Relaxed structures: Ni8Ge

In Ni8Ge, every Ni atom was replaced by Ru or Ir. Each began in the structure of Ni8Ge, and the atoms and the lattice relaxed within its symmetry.

Ni8Ge (I4/mmm), spin-polarized, relaxed in PBEsol (VASP):
{"group": "I4/mmm", "cell": {"a": 7.376, "c": 3.511}, "sites": [["Ge", "2a", 0, 0, 0], ["Ni", "8h", 0.1676, 0.1676, 0.5], ["Ni", "8i", 0, 0.3351, 0]]}

Ir8Ge (I4/mmm), held on the lattice of Ni8Ge, relaxed in r2SCAN (VASP):
{"group": "I4/mmm", "cell": {"a": 7.411, "c": 3.526}, "sites": [["Ge", "2a", 0, 0, 0], ["Ir", "8h", 0.1659, 0.1659, 0.5], ["Ir", "8i", 0, 0.331, 0]]}

Ir8Ge (I4/mmm), held on the lattice of Ni8Ge, relaxed in PBEsol (VASP):
{"group": "I4/mmm", "cell": {"a": 7.377, "c": 3.511}, "sites": [["Ge", "2a", 0, 0, 0], ["Ir", "8h", 0.1662, 0.1662, 0.5], ["Ir", "8i", 0, 0.3311, 0]]}
